Relaxed structures: Mg3RhAg2

One point defect at a time was put into Mg3RhAg2: Rh vacancy; Mg-on-Rh antisite. The perfect cell has 48 atoms. Its lattice was held, and the atoms relaxed.

A neutral Rh vacancy in Mg3RhAg2 (P-3m1), 48-atom cell, relaxed in r2SCAN:
{"group": "P3m1", "cell": {"a": 9.094, "c": 11.208}, "sites": [["Ag", "1a", 0, 0, 0.3245], ["Ag", "1b", "1/3", "2/3", 0.0008], ["Ag", "1b", "1/3", "2/3", 0.4974], ["Ag", "1c", "2/3", "1/3", 0.6723], ["Ag", "3d", 0.0022, 0.5011, 0.3285], ["Ag", "3d", 0.169, 0.338, 0.6702], ["Ag", "3d", 0.3319, 0.166, 0.502], ["Ag", "3d", 0.3385, 0.1693, 0.002], ["Mg", "1a", 0, 0, 0.082], ["Mg", "1a", 0, 0, 0.589], ["Mg", "1b", "1/3", "2/3", 0.2402], ["Mg", "1b", "1/3", "2/3", 0.7589], ["Mg", "1c", "2/3", "1/3", 0.4105], ["Mg", "1c", "2/3", "1/3", 0.9185], ["Mg", "3d", 0.1658, 0.3316, 0.407], ["Mg", "3d", 0.169, 0.3379, 0.9181], ["Mg", "3d", 0.3339, 0.1669, 0.2427], ["Mg", "3d", 0.3377, 0.1688, 0.7579], ["Mg", "3d", 0.5002, 0.0005, 0.0835], ["Mg", "3d", 0.5004, 0.0008, 0.5913], ["Rh", "1c", "2/3", "1/3", 0.1671], ["Rh", "3d", 0, 0.5, 0.8366], ["Rh", "3d", 0.1654, 0.3309, 0.1611]]}

A neutral Rh vacancy in Mg3RhAg2 (P-3m1), 48-atom cell, relaxed in PBEsol:
{"group": "P3m1", "cell": {"a": 9.052, "c": 11.153}, "sites": [["Ag", "1a", 0, 0, 0.324], ["Ag", "1b", "1/3", "2/3", 0.0004], ["Ag", "1b", "1/3", "2/3", 0.4975], ["Ag", "1c", "2/3", "1/3", 0.673], ["Ag", "3d", 0.0021, 0.501, 0.3285], ["Ag", "3d", 0.1695, 0.339, 0.6693], ["Ag", "3d", 0.3315, 0.1657, 0.5023], ["Ag", "3d", 0.3394, 0.1697, 0.0026], ["Mg", "1a", 0, 0, 0.0804], ["Mg", "1a", 0, 0, 0.5898], ["Mg", "1b", "1/3", "2/3", 0.2405], ["Mg", "1b", "1/3", "2/3", 0.7585], ["Mg", "1c", "2/3", "1/3", 0.4112], ["Mg", "1c", "2/3", "1/3", 0.9185], ["Mg", "3d", 0.0001, 0.5, 0.0834], ["Mg", "3d", 0.1658, 0.3316, 0.4074], ["Mg", "3d", 0.1682, 0.3365, 0.9176], ["Mg", "3d", 0.3339, 0.167, 0.2435], ["Mg", "3d", 0.336, 0.168, 0.7579], ["Mg", "3d", 0.5006, 0.0013, 0.5906], ["Rh", "1c", "2/3", "1/3", 0.1672], ["Rh", "3d", 0.1654, 0.3307, 0.1612], ["Rh", "3d", 0.5, 0.0001, 0.8364]]}

A neutral Mg-on-Rh antisite in Mg3RhAg2 (P-3m1), 48-atom cell, relaxed in r2SCAN:
{"group": "P3m1", "cell": {"a": 9.094, "c": 11.208}, "sites": [["Ag", "1a", 0, 0, 0.3285], ["Ag", "1b", "1/3", "2/3", 0.0065], ["Ag", "1b", "1/3", "2/3", 0.4979], ["Ag", "1c", "2/3", "1/3", 0.6606], ["Ag", "3d", 0.0022, 0.5011, 0.3287], ["Ag", "3d", 0.1648, 0.3296, 0.6767], ["Ag", "3d", 0.3303, 0.1651, 0.9969], ["Ag", "3d", 0.337, 0.1685, 0.4986], ["Mg", "1a", 0, 0, 0.0934], ["Mg", "1a", 0, 0, 0.5756], ["Mg", "1a", 0, 0, 0.8337], ["Mg", "1b", "1/3", "2/3", 0.2435], ["Mg", "1b", "1/3", "2/3", 0.7587], ["Mg", "1c", "2/3", "1/3", 0.405], ["Mg", "1c", "2/3", "1/3", 0.9171], ["Mg", "3d", 0.005, 0.5025, 0.5914], ["Mg", "3d", 0.1661, 0.3322, 0.4094], ["Mg", "3d", 0.175, 0.3499, 0.9234], ["Mg", "3d", 0.3342, 0.1671, 0.2409], ["Mg", "3d", 0.353, 0.1765, 0.7532], ["Mg", "3d", 0.5018, 0.0036, 0.0837], ["Rh", "1c", "2/3", "1/3", 0.1638], ["Rh", "3d", 0.0007, 0.5004, 0.8372], ["Rh", "3d", 0.1671, 0.3342, 0.1651]]}

A neutral Mg-on-Rh antisite in Mg3RhAg2 (P-3m1), 48-atom cell, relaxed in PBEsol:
{"group": "P3m1", "cell": {"a": 9.052, "c": 11.153}, "sites": [["Ag", "1a", 0, 0, 0.3283], ["Ag", "1b", "1/3", "2/3", 0.0066], ["Ag", "1b", "1/3", "2/3", 0.4979], ["Ag", "1c", "2/3", "1/3", 0.6603], ["Ag", "3d", 0.0022, 0.5011, 0.3287], ["Ag", "3d", 0.165, 0.3301, 0.6765], ["Ag", "3d", 0.331, 0.1655, 0.9971], ["Ag", "3d", 0.337, 0.1685, 0.4987], ["Mg", "1a", 0, 0, 0.0928], ["Mg", "1a", 0, 0, 0.5753], ["Mg", "1a", 0, 0, 0.833], ["Mg", "1b", "1/3", "2/3", 0.2441], ["Mg", "1b", "1/3", "2/3", 0.7584], ["Mg", "1c", "2/3", "1/3", 0.4055], ["Mg", "1c", "2/3", "1/3", 0.9168], ["Mg", "3d", 0.0049, 0.5025, 0.5907], ["Mg", "3d", 0.1661, 0.3322, 0.41], ["Mg", "3d", 0.1747, 0.3495, 0.9234], ["Mg", "3d", 0.3343, 0.1671, 0.2414], ["Mg", "3d", 0.3527, 0.1764, 0.7529], ["Mg", "3d", 0.5017, 0.0034, 0.0837], ["Rh", "1c", "2/3", "1/3", 0.164], ["Rh", "3d", 0.0009, 0.5004, 0.837], ["Rh", "3d", 0.1671, 0.3341, 0.1654]]}
